Crystal record: Cs2AgCuCl6 (I4/mmm)

This crystal was derived from Cs2AgCuBr6 (I4/mmm) by replacing Br by Cl.

VASP relaxed the cell in r2SCAN, with PBE PAW potentials (Cl, Cu, Ag, Cs_sv), a 500 eV cutoff, Gaussian smearing of 0.02 eV. A copy was also relaxed with PBEsol (VASP) and the machine-learned potential SevenNet-l3i5.

Computing times, on virtual CPUs of a shared AMD EPYC server
Method | k-points | One run
r2SCAN (VASP) | 5×5×5 | not given
PBEsol (VASP) | 5×5×5 | not given
rSCAN (Quantum ESPRESSO) | 5×5×5 | 13 min on 8 CPUs
HSE06 (Quantum ESPRESSO) | 3×3×3 | 24 min on 16 CPUs
SevenNet-l3i5 | n/a | under 1 s on 1 CPU
PBEsol+DMFT (w2dynamics) | 6×6×6 | not given
One run is the wall time to compute the 10-atom cell from scratch, at fixed geometry with those k-points, plus any analysis of its bands, orbitals and charges, which differs between methods. DMFT's k-points and times are for primitive cells, which can have fewer atoms, and one run covers its bands and all the iterations of its loop.

Optical values are for the mean permittivity over polarisations, from direct transitions, broadened by 0.1 eV or more, and lack excitons, local fields and phonons. They have a k-mesh of their own (8×8×8), which can leave them a few per cent off. In tests on known crystals, the index and extinction at 193 nm were typically 0.1 off, and at times 0.6.

The crystal is tetragonal (I4/mmm). Its primitive cell in extended XYZ format, in Å:
10
Lattice="-3.5502 -3.5502 5.4157 3.5502 3.5502 5.4157 -3.5502 3.5502 -5.4157" pbc="T T T"
Cu 0 0 5.416
Cl 0 0 2.401
Cl 0 0 8.431
Cl -1.969 1.969 0
Cl -1.581 1.581 5.416
Cl 1.581 1.581 5.416
Cl -1.581 -1.581 5.416
Ag 0 0 0
Cs -3.55 0 2.708
Cs 0 3.55 2.708

Cu has 6 Cl at 2.24 to 3.01 Å; Ag has 6 Cl at 2.40 to 2.79 Å.

Formation energy (eV/atom): r2SCAN gives −1.363, PBEsol gives −1.186, SevenNet-l3i5 gives −1.163
Volume per atom (Å³): r2SCAN gives 27.30, PBEsol gives 25.98, SevenNet-l3i5 gives 29.48
Reflectance at 589 nm (%): r2SCAN gives 14.2, PBEsol gives 12.8
Refractive index at 589 nm: r2SCAN gives 1.12, PBEsol gives 1.10
Extinction coefficient at 193 nm: r2SCAN gives 0.30, PBEsol gives 0.40
Bulk modulus (GPa): SevenNet-l3i5 gives 14

It has no band gap in r2SCAN. The hybrid MN12-SX in the program VASP has no result, as it failed a test of convergence. Dynamical mean-field theory (PBEsol+DMFT in w2dynamics; U = 9.4 eV and J = 0.98 eV on Cu d; a static U of 4 eV on Cl p) describes the paramagnet at 600 K. Such results depend on U and J, and some true Mott insulators stay metals. The paramagnet is a Fermi liquid. It has a mass enhancement of 1.0 and no large unscreened d moment.

At 0 K, SevenNet-l3i5 finds no imaginary vibration in a supercell of 80 atoms.